Relaxed structures: TiRu

In TiRu, every Ru atom was replaced by Mo or Os. Each began in the structure of TiRu, and the atoms and the lattice relaxed within its symmetry.

TiMo (Pm-3m), relaxed in PBE (SIESTA):
{"group": "Pm-3m", "cell": {"a": 3.173}, "sites": [["Mo", "1b", 0.5, 0.5, 0.5], ["Ti", "1a", 0, 0, 0]]}

TiMo (Pm-3m), held on the lattice of TiRu, relaxed in PBEsol (our DFT code):
{"group": "Pm-3m", "cell": {"a": 3.046}, "sites": [["Mo", "1b", 0.5, 0.5, 0.5], ["Ti", "1a", 0, 0, 0]]}

TiMo (Pm-3m), held on the lattice of TiRu, relaxed in LDA (VASP):
{"group": "Pm-3m", "cell": {"a": 3.023}, "sites": [["Mo", "1b", 0.5, 0.5, 0.5], ["Ti", "1a", 0, 0, 0]]}

TiMo (Pm-3m), held on the lattice of TiRu, relaxed in r2SCAN (our DFT code):
{"group": "Pm-3m", "cell": {"a": 3.067}, "sites": [["Mo", "1b", 0.5, 0.5, 0.5], ["Ti", "1a", 0, 0, 0]]}

TiMo (Pm-3m), held on the lattice of TiRu, relaxed in PBE (SIESTA):
{"group": "Pm-3m", "cell": {"a": 3.087}, "sites": [["Mo", "1b", 0.5, 0.5, 0.5], ["Ti", "1a", 0, 0, 0]]}
